Relaxed structures: Cd3HgSe4

One point defect at a time was put into Cd3HgSe4: Se vacancy (site 1 of 4); Hg vacancy; Se-on-Hg antisite. The perfect cell has 32 atoms. Its lattice was held, and the atoms relaxed.

Cd3HgSe4 (R3m), relaxed in PBEsol (VASP):
{"group": "R3m", "cell": {"a": 4.32, "c": 42.23}, "sites": [["Cd", "3a", 0, 0, 0.2502], ["Cd", "3a", 0, 0, 0.7496], ["Cd", "3a", 0, 0, 0.9999], ["Hg", "3a", 0, 0, 0.5001], ["Se", "3a", 0, 0, 0.0624], ["Se", "3a", 0, 0, 0.3127], ["Se", "3a", 0, 0, 0.563], ["Se", "3a", 0, 0, 0.8121]]}

A neutral Se vacancy (site 1 of 4) in Cd3HgSe4 (R3m), 32-atom cell, relaxed in PBEsol (VASP):
31
Lattice="8.6403 0 0 -4.3202 -7.4827 0 0 -4.9885 -14.0768" pbc="T T T"
Cd 2.837 -8.341 -13.904
Se -2.071 -8.738 -11.676
Se 4.359 -4.91 -11.676
Se 2.241 -8.685 -11.405
Se 0.047 -4.963 -11.447
Cd -2.075 -11.176 -10.614
Cd 2.173 -11.238 -10.611
Cd -0.004 -7.467 -10.611
Cd 4.462 -7.403 -10.627
Se -0.027 -7.507 -7.959
Se 2.133 -3.759 -7.959
Se 6.447 -3.755 -7.959
Se 4.308 -7.491 -7.934
Hg -2.16 -6.237 -6.979
Hg 2.109 -6.246 -6.967
Hg -0.033 -2.536 -6.967
Hg 4.285 -2.516 -7.005
Se 4.274 -2.523 -4.36
Se -2.23 -6.278 -4.318
Se 1.915 -6.224 -4.265
Se -0.111 -2.715 -4.265
Cd 4.176 -5.054 -3.594
Cd 2.033 -1.342 -3.594
Cd 6.471 -1.254 -3.461
Cd -0.226 -5.121 -2.864
Se 4.414 -5.072 -0.924
Se 2.136 -1.126 -0.924
Se 6.321 -1.341 -0.822
Cd -0.105 -6.967 -0.332
Cd -1.764 -4.093 -0.332
Cd 8.477 -0.096 0.001

A neutral Hg vacancy in Cd3HgSe4 (R3m), 32-atom cell, relaxed in PBEsol (VASP):
{"group": "R3m", "cell": {"a": 8.64, "c": 42.23}, "sites": [["Cd", "3a", 0, 0, 0.2508], ["Cd", "3a", 0, 0, 0.5], ["Cd", "3a", 0, 0, 0.7486], ["Cd", "9b", 0.0005, 0.5003, 0.4997], ["Cd", "9b", 0.1671, 0.3341, 0.0809], ["Cd", "9b", 0.1744, 0.3488, 0.5848], ["Hg", "9b", 0.0187, 0.5094, 0.0019], ["Se", "3a", 0, 0, 0.1875], ["Se", "3a", 0, 0, 0.4368], ["Se", "3a", 0, 0, 0.686], ["Se", "3a", 0, 0, 0.9438], ["Se", "9b", 0.0238, 0.5119, 0.6855], ["Se", "9b", 0.1669, 0.3339, 0.7702], ["Se", "9b", 0.167, 0.3339, 0.5214], ["Se", "9b", 0.1677, 0.3354, 0.2711]]}

A neutral Se-on-Hg antisite in Cd3HgSe4 (R3m), 32-atom cell, relaxed in PBEsol (VASP):
{"group": "R3m", "cell": {"a": 8.64, "c": 42.23}, "sites": [["Cd", "3a", 0, 0, 0.2499], ["Cd", "3a", 0, 0, 0.5016], ["Cd", "3a", 0, 0, 0.7512], ["Cd", "9b", 0.1671, 0.3343, 0.8328], ["Cd", "9b", 0.1687, 0.3375, 0.0845], ["Cd", "9b", 0.1776, 0.3552, 0.582], ["Hg", "9b", 0.1718, 0.3437, 0.3287], ["Se", "3a", 0, 0, 0.0206], ["Se", "3a", 0, 0, 0.1869], ["Se", "3a", 0, 0, 0.4393], ["Se", "3a", 0, 0, 0.6881], ["Se", "3a", 0, 0, 0.941], ["Se", "9b", 0.1671, 0.3341, 0.7703], ["Se", "9b", 0.1676, 0.3352, 0.5197], ["Se", "9b", 0.1691, 0.3383, 0.2672], ["Se", "9b", 0.173, 0.346, 0.022]]}
